Relaxed structures: InLiO

Hydrostatic pressure was applied to InLiO. The atoms and the lattice relaxed at each pressure.

InLiO (P4222), unstable to distortion according to a learned potential, relaxed in PBE (VASP):
{"group": "P4_222", "cell": {"a": 6.46, "c": 4.974}, "sites": [["In", "4k", 0.2578, 0.5, 0.5], ["Li", "4l", 0, 0.217, 0], ["O", "4o", 0.2053, 0.2053, 0.75]]}

InLiO (P4222), at 2 GPa, relaxed in PBE (VASP):
{"group": "P4_222", "cell": {"a": 6.35, "c": 4.948}, "sites": [["In", "4k", 0.2562, 0.5, 0.5], ["Li", "4l", 0, 0.2173, 0], ["O", "4o", 0.2041, 0.2041, 0.75]]}

InLiO (P4222), at 4 GPa, relaxed in PBE (VASP):
{"group": "P4_222", "cell": {"a": 6.256, "c": 4.929}, "sites": [["In", "4k", 0.255, 0.5, 0.5], ["Li", "4l", 0, 0.2178, 0], ["O", "4o", 0.2031, 0.2031, 0.75]]}

InLiO (P4222), at 6 GPa, relaxed in PBE (VASP):
{"group": "P4_222", "cell": {"a": 6.174, "c": 4.912}, "sites": [["In", "4k", 0.2544, 0.5, 0.5], ["Li", "4l", 0, 0.2186, 0], ["O", "4o", 0.2021, 0.2021, 0.75]]}

InLiO (P4222), at 8 GPa, relaxed in PBE (VASP):
{"group": "P4_222", "cell": {"a": 6.101, "c": 4.899}, "sites": [["In", "4k", 0.2539, 0.5, 0.5], ["Li", "4l", 0, 0.2196, 0], ["O", "4o", 0.2012, 0.2012, 0.75]]}
